Relaxed structures: PdS2

In PdS2, one S atom in 16 was replaced by Cl or Te. All runs used one cell of 24 atoms, in which the atoms and the lattice relaxed.

Cl substituting for S in PdS2 (Pa-3), 1 in 16, relaxed in PBE (VASP):
{"group": "R3", "cell": {"a": 8.364, "c": 21.042}, "sites": [["Cl", "3a", 0, 0, 0.1838], ["Pd", "3a", 0, 0, 0.5011], ["Pd", "3a", 0, 0, 0.9992], ["Pd", "9b", 0.011, 0.504, 0.4973], ["Pd", "9b", 0.1663, 0.8328, 0.3352], ["S", "3a", 0, 0, 0.3265], ["S", "3a", 0, 0, 0.6987], ["S", "3a", 0, 0, 0.7989], ["S", "9b", 0.0351, 0.2665, 0.0659], ["S", "9b", 0.0356, 0.2687, 0.5667], ["S", "9b", 0.0975, 0.6982, 0.5987], ["S", "9b", 0.1002, 0.7009, 0.1]]}

Te substituting for S in PdS2 (Pa-3), 1 in 16, relaxed in PBE (VASP):
{"group": "R3", "cell": {"a": 8.494, "c": 20.859}, "sites": [["Pd", "3a", 0, 0, 0.4993], ["Pd", "3a", 0, 0, 0.9995], ["Pd", "9b", 0.0026, 0.5021, 0.9994], ["Pd", "9b", 0.1728, 0.3482, 0.8342], ["S", "3a", 0, 0, 0.2031], ["S", "3a", 0, 0, 0.3023], ["S", "3a", 0, 0, 0.6897], ["S", "9b", 0.0345, 0.7686, 0.567], ["S", "9b", 0.0352, 0.7681, 0.0661], ["S", "9b", 0.1015, 0.3973, 0.6006], ["S", "9b", 0.1032, 0.3993, 0.0997], ["Te", "3a", 0, 0, 0.8054]]}
